Relaxed structures: GaAs

In GaAs, a fraction x of the Ga atoms was replaced by Al. Every composition used one cell of 12 atoms with 6 of these sites, and the atoms and the lattice relaxed.

AlGa5As6 (P31m), relaxed in PBEsol (GPAW):
{"group": "P31m", "cell": {"a": 6.946, "c": 6.606}, "sites": [["Al", "1a", 0, 0, 0.9995], ["As", "1a", 0, 0, 0.373], ["As", "2b", "1/3", "2/3", 0.3741], ["As", "3c", 0, 0.6671, 0.8743], ["Ga", "2b", "1/3", "2/3", 0.9998], ["Ga", "3c", 0, 0.6667, 0.5003]]}

AlGaAs2 (Cm), relaxed in PBEsol (GPAW) (doubtful):
{"group": "Cm", "cell": {"a": 6.947, "b": 12.029, "c": 6.602, "beta": 90.0}, "sites": [["Al", "2a", 0.3328, 0, 0.4998], ["Al", "4b", 0.1668, 0.1666, 0.0007], ["As", "2a", 0.1659, 0.5, 0.6252], ["As", "2a", 0.3332, 0, 0.1264], ["As", "4b", 0.1668, 0.1665, 0.6268], ["As", "4b", 0.3336, 0.3331, 0.1252], ["Ga", "2a", 0.167, 0.5, 0.9998], ["Ga", "4b", 0.3333, 0.3333, 0.4997]]}

Al5GaAs6 (P31m), relaxed in PBEsol (GPAW):
{"group": "P31m", "cell": {"a": 6.946, "c": 6.595}, "sites": [["Al", "2b", "1/3", "2/3", 0], ["Al", "3c", 0, 0.6665, 0.4994], ["As", "1a", 0, 0, 0.3756], ["As", "2b", "1/3", "2/3", 0.374], ["As", "3c", 0, 0.6662, 0.8738], ["Ga", "1a", 0, 0, 0.0007]]}
